Relaxed structures: In3Al2As2Sb3

Films of In3Al2As2Sb3 with (100) faces were cut to different thicknesses. Each has the bulk's composition, and bare surfaces. Indices refer to the conventional cell of the ordered crystal (Imm2). On the tetragonal axes of the simpler crystal in which As and Sb aren't told apart, (100) is of the type {100}. The in-plane lattice was held at the bulk's, and all atoms relaxed.

In3Al2As2Sb3 (Imm2), relaxed in PBE (VASP):
{"group": "Imm2", "cell": {"a": 4.435, "b": 4.457, "c": 31.432}, "sites": [["Al", "2a", 0, 0, 0.604], ["Al", "2a", 0, 0, 0.7985], ["As", "2b", 0, 0.5, 0.1452], ["As", "2b", 0, 0.5, 0.9517], ["In", "2a", 0, 0, 0.0001], ["In", "2a", 0, 0, 0.1941], ["In", "2a", 0, 0, 0.403], ["Sb", "2b", 0, 0.5, 0.3473], ["Sb", "2b", 0, 0.5, 0.5559], ["Sb", "2b", 0, 0.5, 0.7501]]}

The (100) surface of In3Al2As2Sb3 (Imm2), 4.4 Å film, relaxed in PBE (VASP):
20
Lattice="4.4566 0 0 0 31.432 0 0 0 15.2176" pbc="T T F"
Sb 0 4.629 5.874
As 0 10.823 6.26
Sb 0 23.184 6.281
Sb 0 29.421 6.285
As 0 17.171 6.379
In 2.228 3.423 7.11
In 2.228 9.741 7.272
In 2.228 16.023 7.331
Al 2.228 28.393 7.403
Al 2.228 22.211 7.467
Al 0 6.495 7.75
Al 0 12.677 7.815
In 0 0.307 7.887
In 0 25.457 7.946
In 0 19.139 8.108
As 2.228 1.455 8.838
Sb 2.228 7.468 8.936
Sb 2.228 13.705 8.933
As 2.228 26.539 8.957
Sb 2.228 20.345 9.344

The (100) surface of In3Al2As2Sb3 (Imm2), 6.7 Å film, relaxed in PBE (VASP):
30
Lattice="4.4566 0 0 0 31.432 0 0 0 17.4353" pbc="T T F"
Sb 0 23.693 6.135
Sb 0 29.652 6.146
Sb 0 4.743 6.224
As 0 17.376 6.277
As 0 11.161 6.428
In 2.228 9.774 6.94
In 2.228 16.015 6.874
Al 2.228 22.406 6.934
In 2.228 3.196 6.954
Al 2.228 28.408 7
As 2.228 1.183 8.718
Al 0 5.889 8.718
Sb 2.228 7.496 8.718
Al 0 12.197 8.718
Sb 2.228 13.798 8.718
In 0 18.566 8.718
Sb 2.228 20.392 8.718
In 0 25.03 8.718
As 2.228 26.629 8.718
In 0 31.024 8.718
Al 2.228 28.408 10.435
In 2.228 3.196 10.482
In 2.228 9.774 10.496
Al 2.228 22.406 10.501
In 2.228 16.015 10.561
As 0 11.161 11.007
Sb 0 4.743 11.211
As 0 17.376 11.159
Sb 0 23.693 11.3
Sb 0 29.652 11.29

The (100) surface of In3Al2As2Sb3 (Imm2), 8.9 Å film, relaxed in PBE (VASP):
40
Lattice="4.4566 0 0 0 31.432 0 0 0 19.6529" pbc="T T F"
Sb 0 4.486 5.979
As 0 11.224 5.983
As 0 17.62 6.188
Sb 0 23.821 6.524
Sb 0 29.414 6.491
In 2.228 9.898 6.614
In 2.228 16.26 6.784
In 2.228 3.149 7.063
Al 2.228 22.552 7.361
Al 2.228 28.334 7.568
Al 0 6.031 8.193
Al 0 12.364 8.185
Sb 2.228 7.59 8.263
Sb 2.228 13.91 8.373
In 0 18.725 8.632
In 0 31.145 8.794
As 2.228 1.267 8.916
Sb 2.228 20.47 9.038
In 0 25.111 9.105
As 2.228 26.665 9.373
As 0 10.949 10.28
In 2.228 9.395 10.547
Sb 0 4.754 10.615
As 0 16.983 10.737
In 2.228 15.429 10.859
In 2.228 3.009 11.021
Sb 0 29.626 11.28
Sb 0 23.306 11.39
Al 2.228 21.747 11.46
Al 2.228 28.08 11.468
Al 0 12.618 12.085
Al 0 6.836 12.292
In 0 18.865 12.59
In 0 0.544 12.869
In 0 25.614 13.039
Sb 2.228 8.105 13.129
Sb 2.228 13.698 13.162
As 2.228 1.904 13.465
Sb 2.228 20.202 13.674
As 2.228 26.94 13.67
